ZrPt6Cu (P4/mmm)

The starting structure is a calculated one from the Alexandria database (agm005754527).

The geometry is from r2SCAN (VASP, 500 eV cutoff) under symmetry constraints. Single-point runs followed with the hybrid HSE06 (VASP). Values from PBEsol (VASP) and the machine-learned potential PET-MAD-S 1.6 follow a separate relaxation.

Computing times, on virtual CPUs of a shared Intel Xeon server
Method | k-points | One run
r2SCAN (VASP) | 10×10×5 | 3.1 min on 4 CPUs
PBEsol (VASP) | 10×10×5 | 2.9 min on 1 CPU
r2SCAN+rVV10 (VASP) | 10×10×5 | 3.1 min on 8 CPUs
HSE06 (VASP) | 8×8×4 | 16 min on 16 CPUs
HSE12s (VASP) | 8×8×4 | 16 min on 16 CPUs
PET-MAD-S 1.6 | n/a | under 1 s on 1 CPU
One run is the wall time to compute the 8-atom cell from scratch, at fixed geometry with those k-points, plus any analysis of its bands, orbitals and charges, which differs between methods. HSE06 (VASP) takes its exact exchange from every second k-point along each axis. HSE12s (VASP) takes its exact exchange from every second k-point along each axis.

Optical values are for the mean permittivity over polarisations, from direct transitions, broadened by 0.1 eV or more, and lack excitons, local fields and phonons. They have a k-mesh of their own (16×16×8), which can leave them a few per cent off. Free electrons have Gaussian fillings of 0.2 eV here, and an assumed damping of 0.1 eV. In tests on known metals, the reflectance of orange or red light was typically 5 points off, but up to 30 in coloured ones such as copper and gold. In tests on known crystals, the index and extinction at 193 nm were typically 0.1 off, and at times 0.6. HSE06 tends to make a metal's bands too wide and its moments too large, so a GGA is often nearer to measurement. The density of states is a broadened average over interpolated bands, and can be 20% or more from the value at the Fermi level itself.

The crystal is tetragonal (P4/mmm). Its primitive cell in POSCAR format:
ZrPt6Cu
1.0
3.9615 0 0
0 3.9615 0
0 0 7.8403
Cu Zr Pt
1 1 6
Direct
0 0 0.5
0 0 0
0.5 0.5 0
0.5 0.5 0.5
0 0.5 0.257
0 0.5 0.743
0.5 0 0.257
0.5 0 0.743

Property | Method and value
Formation energy (eV/atom) | r2SCAN gives −0.644, PBEsol gives −0.600, PET-MAD-S 1.6 gives −0.669
Volume per atom (Å³) | r2SCAN gives 15.38, PBEsol gives 15.06, PET-MAD-S 1.6 gives 15.38
Reflectance at 589 nm (%) | r2SCAN gives 59.8, PBEsol gives 61.2
Refractive index at 589 nm | r2SCAN gives 4.52, PBEsol gives 4.59
Extinction coefficient at 193 nm | r2SCAN gives 1.87, PBEsol gives 1.85
Bulk modulus (GPa) | PET-MAD-S 1.6 gives 187
Density of states at E_F (states/eV per atom) | r2SCAN gives 0.84, HSE06 gives 0.61, PBEsol gives 0.85
Highest phonon at Γ (cm⁻¹) | PBEsol gives 208, PET-MAD-S 1.6 gives 195

It has no band gap in r2SCAN, and the states at the Fermi level are mainly Pt d. It has none in HSE06 or HSE12s either.

At 0 K, PBEsol finds no imaginary vibration at the zone centre.